Relaxed structures: TiBr3

A uniaxial stress strained a sheet of TiBr3 along a shortest lattice vector. Positive strain is tensile. The atoms and the rest of the lattice relaxed, so that the only stress is the imposed one.

A sheet of TiBr3, spin-polarized, relaxed in PBEsol (Quantum ESPRESSO):
8
Lattice="-6.2205 0 0 3.1103 -5.4623 0 0 0 16.0942" pbc="T T F"
Br 0.497 -4.603 6.504
Br -5.724 -0.859 6.504
Br -2.552 -2.731 6.637
Ti -1.555 -4.653 8.047
Ti -1.555 -0.809 8.047
Br -0.558 -2.731 9.457
Br 2.614 -4.603 9.59
Br -3.607 -0.859 9.59

A sheet of TiBr3, spin-polarized, relaxed in PBE (SIESTA):
8
Lattice="-6.4041 0 0 3.2021 -5.5855 0 0 0 16.0942" pbc="T T F"
Br 0.504 -4.732 6.488
Br -5.9 -0.854 6.488
Br -2.595 -2.793 6.611
Ti -1.601 -4.755 8.047
Ti -1.601 -0.831 8.047
Br -0.607 -2.793 9.483
Br 2.698 -4.732 9.606
Br -3.706 -0.854 9.606

A sheet of TiBr3, -1.5% uniaxial strain along a shortest lattice vector, spin-polarized, relaxed in PBEsol (Quantum ESPRESSO):
8
Lattice="-6.1284 0 0 3.0642 -5.4817 0 0 0 16.0942" pbc="T T F"
Br 0.503 -4.621 6.494
Br -5.625 -0.861 6.494
Br -2.529 -2.741 6.645
Ti -1.532 -4.67 8.047
Ti -1.532 -0.812 8.047
Br -0.535 -2.741 9.45
Br 2.561 -4.621 9.6
Br -3.567 -0.861 9.6

A sheet of TiBr3, -1.5% uniaxial strain along a shortest lattice vector, spin-polarized, relaxed in PBE (SIESTA):
8
Lattice="-6.3079 0 0 3.154 -5.5993 0 0 0 16.0942" pbc="T T F"
Br 0.511 -4.741 6.478
Br -5.797 -0.858 6.478
Br -2.576 -2.8 6.617
Ti -1.577 -4.766 8.047
Ti -1.577 -0.834 8.047
Br -0.578 -2.8 9.477
Br 2.643 -4.741 9.616
Br -3.665 -0.858 9.616

A sheet of TiBr3, -0.75% uniaxial strain along a shortest lattice vector, spin-polarized, relaxed in PBEsol (Quantum ESPRESSO):
8
Lattice="-6.1751 0 0 3.0876 -5.4724 0 0 0 16.0942" pbc="T T F"
Br 0.5 -4.612 6.499
Br -5.675 -0.86 6.499
Br -2.541 -2.736 6.641
Ti -1.544 -4.662 8.047
Ti -1.544 -0.811 8.047
Br -0.546 -2.736 9.453
Br 2.588 -4.612 9.595
Br -3.587 -0.86 9.595

A sheet of TiBr3, -0.75% uniaxial strain along a shortest lattice vector, spin-polarized, relaxed in PBE (SIESTA):
8
Lattice="-6.3559 0 0 3.178 -5.5903 0 0 0 16.0942" pbc="T T F"
Br 0.508 -4.734 6.483
Br -5.848 -0.857 6.483
Br -2.587 -2.795 6.614
Ti -1.589 -4.759 8.047
Ti -1.589 -0.832 8.047
Br -0.591 -2.795 9.48
Br 2.67 -4.734 9.611
Br -3.686 -0.857 9.611

A sheet of TiBr3, +0.75% uniaxial strain along a shortest lattice vector, spin-polarized, relaxed in PBEsol (Quantum ESPRESSO):
8
Lattice="-6.2684 0 0 3.1342 -5.4553 0 0 0 16.0942" pbc="T T F"
Br 0.493 -4.597 6.51
Br 0.493 -0.858 6.51
Br -2.562 -2.728 6.633
Ti -1.567 -4.646 8.047
Ti -1.567 -0.809 8.047
Br -0.572 -2.728 9.461
Br 2.641 -4.597 9.584
Br -3.627 -0.858 9.584

A sheet of TiBr3, +0.75% uniaxial strain along a shortest lattice vector, spin-polarized, relaxed in PBE (SIESTA):
8
Lattice="-6.452 0 0 3.226 -5.5775 0 0 0 16.0942" pbc="T T F"
Br 0.501 -4.726 6.493
Br -5.951 -0.852 6.493
Br -2.605 -2.789 6.608
Ti -1.613 -4.749 8.047
Ti -1.613 -0.829 8.047
Br -0.621 -2.789 9.486
Br 2.725 -4.726 9.601
Br -3.727 -0.852 9.601

A sheet of TiBr3, +1.5% uniaxial strain along a shortest lattice vector, spin-polarized, relaxed in PBEsol (Quantum ESPRESSO):
8
Lattice="-6.315 0 0 3.1575 -5.448 0 0 0 16.0942" pbc="T T F"
Br 0.49 -4.592 6.516
Br 0.49 -0.856 6.516
Br -2.571 -2.724 6.628
Ti -1.579 -4.638 8.047
Ti -1.579 -0.81 8.047
Br -0.587 -2.724 9.467
Br -3.647 -4.592 9.578
Br -3.647 -0.856 9.578

A sheet of TiBr3, +1.5% uniaxial strain along a shortest lattice vector, spin-polarized, relaxed in PBE (SIESTA):
8
Lattice="-6.5 0 0 3.25 -5.5764 0 0 0 16.0942" pbc="T T F"
Br 0.497 -4.728 6.499
Br -6.003 -0.848 6.499
Br -2.612 -2.788 6.606
Ti -1.625 -4.747 8.047
Ti -1.625 -0.83 8.047
Br -0.638 -2.788 9.488
Br 2.753 -4.728 9.596
Br -3.747 -0.848 9.596

A sheet of TiBr3, +1.5% uniaxial strain along a shortest lattice vector, other dimensions held, spin-polarized, relaxed in PBEsol (Quantum ESPRESSO):
8
Lattice="-6.315 0 0 3.1575 -5.4633 0 0 0 16.0942" pbc="T T F"
Br 0.49 -4.608 6.517
Br 0.49 -0.855 6.517
Br -2.57 -2.732 6.631
Ti -1.579 -4.651 8.047
Ti -1.579 -0.812 8.047
Br -0.588 -2.732 9.463
Br -3.648 -4.608 9.578
Br -3.648 -0.855 9.578

A sheet of TiBr3, +1.5% uniaxial strain along a shortest lattice vector, other dimensions held, spin-polarized, relaxed in PBE (SIESTA):
8
Lattice="-6.5 0 0 3.25 -5.5858 0 0 0 16.0942" pbc="T T F"
Br 0.497 -4.739 6.499
Br -6.003 -0.847 6.499
Br -2.611 -2.793 6.607
Ti -1.625 -4.754 8.047
Ti -1.625 -0.832 8.047
Br -0.639 -2.793 9.487
Br 2.753 -4.739 9.595
Br -3.747 -0.847 9.595
